Relaxed structures: TiPtS2Se2

Hydrostatic pressure was applied to TiPtS2Se2. The atoms and the lattice relaxed at each pressure.

TiPtS2Se2 (P-3m1), relaxed in r2SCAN+D3(BJ) (our DFT code):
{"group": "P-3m1", "cell": {"a": 3.538, "c": 11.24}, "sites": [["Pt", "1b", 0, 0, 0.5], ["S", "2d", "1/3", "2/3", 0.6096], ["Se", "2d", "1/3", "2/3", 0.1353], ["Ti", "1a", 0, 0, 0]]}

TiPtS2Se2 (P-3m1), relaxed in rVV10 (our DFT code):
{"group": "P-3m1", "cell": {"a": 3.601, "c": 11.182}, "sites": [["Pt", "1b", 0, 0, 0.5], ["S", "2d", "1/3", "2/3", 0.6123], ["Se", "2d", "1/3", "2/3", 0.1379], ["Ti", "1a", 0, 0, 0]]}

TiPtS2Se2 (P-3m1), relaxed in BEEF-vdW (VASP) (doubtful: it relaxed to a cell whose proportions differ from the given one's by over 8%):
{"group": "P-3m1", "cell": {"a": 3.574, "c": 12.395}, "sites": [["Pt", "1b", 0, 0, 0.5], ["S", "2d", "1/3", "2/3", 0.6007], ["Se", "2d", "1/3", "2/3", 0.1244], ["Ti", "1a", 0, 0, 0]]}

TiPtS2Se2 (P-3m1), relaxed in LDA (Quantum ESPRESSO):
{"group": "P-3m1", "cell": {"a": 3.503, "c": 10.425}, "sites": [["Pt", "1b", 0, 0, 0.5], ["S", "2d", "1/3", "2/3", 0.6171], ["Se", "2d", "1/3", "2/3", 0.1451], ["Ti", "1a", 0, 0, 0]]}

TiPtS2Se2 (P-3m1), relaxed in r2SCAN+rVV10 (VASP):
{"group": "P-3m1", "cell": {"a": 3.545, "c": 11.317}, "sites": [["Pt", "1b", 0, 0, 0.5], ["S", "2d", "1/3", "2/3", 0.6089], ["Se", "2d", "1/3", "2/3", 0.1347], ["Ti", "1a", 0, 0, 0]]}

TiPtS2Se2 (P-3m1), relaxed in HSE06+D3(BJ) (our DFT code):
{"group": "P-3m1", "cell": {"a": 3.5, "c": 10.702}, "sites": [["Pt", "1b", 0, 0, 0.5], ["S", "2d", "1/3", "2/3", 0.6141], ["Se", "2d", "1/3", "2/3", 0.1413], ["Ti", "1a", 0, 0, 0]]}

TiPtS2Se2 (P-3m1), at 1.5 GPa, relaxed in r2SCAN+D3(BJ) (our DFT code):
{"group": "P-3m1", "cell": {"a": 3.526, "c": 10.877}, "sites": [["Pt", "1b", 0, 0, 0.5], ["S", "2d", "1/3", "2/3", 0.6132], ["Se", "2d", "1/3", "2/3", 0.1395], ["Ti", "1a", 0, 0, 0]]}

TiPtS2Se2 (P-3m1), at 1.5 GPa, relaxed in rVV10 (our DFT code):
{"group": "P-3m1", "cell": {"a": 3.586, "c": 10.878}, "sites": [["Pt", "1b", 0, 0, 0.5], ["S", "2d", "1/3", "2/3", 0.6154], ["Se", "2d", "1/3", "2/3", 0.1415], ["Ti", "1a", 0, 0, 0]]}

TiPtS2Se2 (P-3m1), at 1.5 GPa, relaxed in BEEF-vdW (VASP):
{"group": "P-3m1", "cell": {"a": 3.559, "c": 11.312}, "sites": [["Pt", "1b", 0, 0, 0.5], ["S", "2d", "1/3", "2/3", 0.6104], ["Se", "2d", "1/3", "2/3", 0.136], ["Ti", "1a", 0, 0, 0]]}

TiPtS2Se2 (P-3m1), at 1.5 GPa, relaxed in LDA (Quantum ESPRESSO):
{"group": "P-3m1", "cell": {"a": 3.488, "c": 10.239}, "sites": [["Pt", "1b", 0, 0, 0.5], ["S", "2d", "1/3", "2/3", 0.6195], ["Se", "2d", "1/3", "2/3", 0.1477], ["Ti", "1a", 0, 0, 0]]}

TiPtS2Se2 (P-3m1), at 1.5 GPa, relaxed in HSE06+D3(BJ) (our DFT code):
{"group": "P-3m1", "cell": {"a": 3.488, "c": 10.452}, "sites": [["Pt", "1b", 0, 0, 0.5], ["S", "2d", "1/3", "2/3", 0.6168], ["Se", "2d", "1/3", "2/3", 0.1444], ["Ti", "1a", 0, 0, 0]]}

TiPtS2Se2 (P-3m1), at 3 GPa, relaxed in r2SCAN+D3(BJ) (our DFT code):
{"group": "P-3m1", "cell": {"a": 3.515, "c": 10.62}, "sites": [["Pt", "1b", 0, 0, 0.5], ["S", "2d", "1/3", "2/3", 0.6159], ["Se", "2d", "1/3", "2/3", 0.1426], ["Ti", "1a", 0, 0, 0]]}

TiPtS2Se2 (P-3m1), at 3 GPa, relaxed in rVV10 (our DFT code):
{"group": "P-3m1", "cell": {"a": 3.572, "c": 10.678}, "sites": [["Pt", "1b", 0, 0, 0.5], ["S", "2d", "1/3", "2/3", 0.6177], ["Se", "2d", "1/3", "2/3", 0.1439], ["Ti", "1a", 0, 0, 0]]}

TiPtS2Se2 (P-3m1), at 3 GPa, relaxed in BEEF-vdW (VASP):
{"group": "P-3m1", "cell": {"a": 3.546, "c": 10.944}, "sites": [["Pt", "1b", 0, 0, 0.5], ["S", "2d", "1/3", "2/3", 0.614], ["Se", "2d", "1/3", "2/3", 0.1403], ["Ti", "1a", 0, 0, 0]]}

TiPtS2Se2 (P-3m1), at 3 GPa, relaxed in LDA (Quantum ESPRESSO):
{"group": "P-3m1", "cell": {"a": 3.475, "c": 10.109}, "sites": [["Pt", "1b", 0, 0, 0.5], ["S", "2d", "1/3", "2/3", 0.6213], ["Se", "2d", "1/3", "2/3", 0.1496], ["Ti", "1a", 0, 0, 0]]}

TiPtS2Se2 (P-3m1), at 3 GPa, relaxed in HSE06+D3(BJ) (our DFT code):
{"group": "P-3m1", "cell": {"a": 3.476, "c": 10.272}, "sites": [["Pt", "1b", 0, 0, 0.5], ["S", "2d", "1/3", "2/3", 0.6189], ["Se", "2d", "1/3", "2/3", 0.1467], ["Ti", "1a", 0, 0, 0]]}

TiPtS2Se2 (P-3m1), at 4.5 GPa, relaxed in r2SCAN+D3(BJ) (our DFT code):
{"group": "P-3m1", "cell": {"a": 3.503, "c": 10.429}, "sites": [["Pt", "1b", 0, 0, 0.5], ["S", "2d", "1/3", "2/3", 0.618], ["Se", "2d", "1/3", "2/3", 0.1449], ["Ti", "1a", 0, 0, 0]]}

TiPtS2Se2 (P-3m1), at 4.5 GPa, relaxed in rVV10 (our DFT code):
{"group": "P-3m1", "cell": {"a": 3.557, "c": 10.524}, "sites": [["Pt", "1b", 0, 0, 0.5], ["S", "2d", "1/3", "2/3", 0.6195], ["Se", "2d", "1/3", "2/3", 0.1458], ["Ti", "1a", 0, 0, 0]]}

TiPtS2Se2 (P-3m1), at 4.5 GPa, relaxed in BEEF-vdW (VASP):
{"group": "P-3m1", "cell": {"a": 3.533, "c": 10.713}, "sites": [["Pt", "1b", 0, 0, 0.5], ["S", "2d", "1/3", "2/3", 0.6165], ["Se", "2d", "1/3", "2/3", 0.1431], ["Ti", "1a", 0, 0, 0]]}

TiPtS2Se2 (P-3m1), at 4.5 GPa, relaxed in LDA (Quantum ESPRESSO):
{"group": "P-3m1", "cell": {"a": 3.461, "c": 10.009}, "sites": [["Pt", "1b", 0, 0, 0.5], ["S", "2d", "1/3", "2/3", 0.6229], ["Se", "2d", "1/3", "2/3", 0.151], ["Ti", "1a", 0, 0, 0]]}

TiPtS2Se2 (P-3m1), at 4.5 GPa, relaxed in HSE06+D3(BJ) (our DFT code):
{"group": "P-3m1", "cell": {"a": 3.464, "c": 10.116}, "sites": [["Pt", "1b", 0, 0, 0.5], ["S", "2d", "1/3", "2/3", 0.6209], ["Se", "2d", "1/3", "2/3", 0.1487], ["Ti", "1a", 0, 0, 0]]}

TiPtS2Se2 (P-3m1), at 6 GPa, relaxed in r2SCAN+D3(BJ) (our DFT code):
{"group": "P-3m1", "cell": {"a": 3.492, "c": 10.282}, "sites": [["Pt", "1b", 0, 0, 0.5], ["S", "2d", "1/3", "2/3", 0.6198], ["Se", "2d", "1/3", "2/3", 0.1468], ["Ti", "1a", 0, 0, 0]]}

TiPtS2Se2 (P-3m1), at 6 GPa, relaxed in rVV10 (our DFT code):
{"group": "P-3m1", "cell": {"a": 3.544, "c": 10.4}, "sites": [["Pt", "1b", 0, 0, 0.5], ["S", "2d", "1/3", "2/3", 0.6211], ["Se", "2d", "1/3", "2/3", 0.1474], ["Ti", "1a", 0, 0, 0]]}

TiPtS2Se2 (P-3m1), at 6 GPa, relaxed in BEEF-vdW (VASP):
{"group": "P-3m1", "cell": {"a": 3.52, "c": 10.545}, "sites": [["Pt", "1b", 0, 0, 0.5], ["S", "2d", "1/3", "2/3", 0.6185], ["Se", "2d", "1/3", "2/3", 0.1452], ["Ti", "1a", 0, 0, 0]]}

TiPtS2Se2 (P-3m1), at 6 GPa, relaxed in LDA (Quantum ESPRESSO):
{"group": "P-3m1", "cell": {"a": 3.448, "c": 9.927}, "sites": [["Pt", "1b", 0, 0, 0.5], ["S", "2d", "1/3", "2/3", 0.6242], ["Se", "2d", "1/3", "2/3", 0.1522], ["Ti", "1a", 0, 0, 0]]}

TiPtS2Se2 (P-3m1), at 6 GPa, relaxed in r2SCAN+rVV10 (VASP):
{"group": "P-3m1", "cell": {"a": 3.501, "c": 10.319}, "sites": [["Pt", "1b", 0, 0, 0.5], ["S", "2d", "1/3", "2/3", 0.6194], ["Se", "2d", "1/3", "2/3", 0.1466], ["Ti", "1a", 0, 0, 0]]}

TiPtS2Se2 (P-3m1), at 6 GPa, relaxed in HSE06+D3(BJ) (our DFT code):
{"group": "P-3m1", "cell": {"a": 3.452, "c": 9.998}, "sites": [["Pt", "1b", 0, 0, 0.5], ["S", "2d", "1/3", "2/3", 0.6224], ["Se", "2d", "1/3", "2/3", 0.1503], ["Ti", "1a", 0, 0, 0]]}
